Computed properties of La2Ag2AlInGa4 (Pmm2)

La2Ag2AlInGa4 was derived from LaAuInGa2 (Imm2) by making a 1 + 1 superlattice of In and Al (001) planes ({001} on the underlying tetragonal axes), then replacing Au by Ag.

The geometry is from r2SCAN (our DFT code, 500 eV cutoff) under symmetry constraints. Values from the hybrid HSE06 (our DFT code), PBEsol (our DFT code) and the hybrid HISS+SOC (our DFT code) follow a separate relaxation.

Computing times, on virtual CPUs of a shared AMD EPYC server
Method | k-points | One run
r2SCAN (our DFT code) | 7×7×3 | 80 s on 1 CPU
r2SCAN (VASP) | 7×7×3 | not given
PBEsol (our DFT code) | 7×7×3 | 55 s on 1 CPU
r2SCAN+rVV10+SOC (our DFT code) | 7×7×3 | 1.8 min on 2 CPUs
HSE06 (our DFT code) | 7×7×3 | 98 s on 6 CPUs
HISS+SOC (our DFT code) | 7×7×3 | 4.8 min on 16 CPUs
One run is the wall time to compute the 10-atom cell from scratch, at fixed geometry with those k-points, plus any analysis of its bands, orbitals and charges, which differs between methods.

HSE06 tends to make a metal's bands too wide and its moments too large, so a GGA is often nearer to measurement. HISS+SOC tends to make a metal's bands too wide and its moments too large, so a GGA is often nearer to measurement. HISS is a doubly range-separated hybrid on PBE, with exact exchange only at middle range. The density of states is a broadened average over interpolated bands, and can be 20% or more from the value at the Fermi level itself.

Property | r2SCAN | HSE06 | PBEsol | HISS+SOC
Formation energy (eV/atom) | −0.523 | −0.534 | −0.499 | n/a
Volume per atom (Å³) | 21.46 | 21.59 | 20.90 | 21.37
Bulk modulus (GPa) | 78 | 75 | 80 | n/a
Density of states at E_F (states/eV per atom) | 0.28 | 0.22 | 0.29 | 0.18
Shear modulus (GPa) | 39 | 38 | 39 | n/a
Debye temperature from elasticity (K) | 279 | 278 | 281 | n/a

It has no band gap in r2SCAN. It has none in HSE06 or HISS+SOC either.

At 0 K, PBEsol finds no imaginary vibration at the zone centre.

data_La2Ag2AlInGa4
_symmetry_space_group_name_H-M 'Pmm2'
_symmetry_Int_Tables_number 25
_cell_length_a 4.369
_cell_length_b 4.382
_cell_length_c 11.211
_cell_angle_alpha 90
_cell_angle_beta 90
_cell_angle_gamma 90
loop_
_atom_site_label
_atom_site_fract_x
_atom_site_fract_y
_atom_site_fract_z
Ga1 0 0 0.3975
Ga2 0.5 0.5 0.9124
Ga3 0 0.5 0.2622
Ga4 0.5 0 0.7631
Al1 0.5 0 0.2594
In1 0 0.5 0.7628
La1 0.5 0.5 0.4922
La2 0 0 0.0062
Ag1 0.5 0.5 0.1384
Ag2 0 0 0.623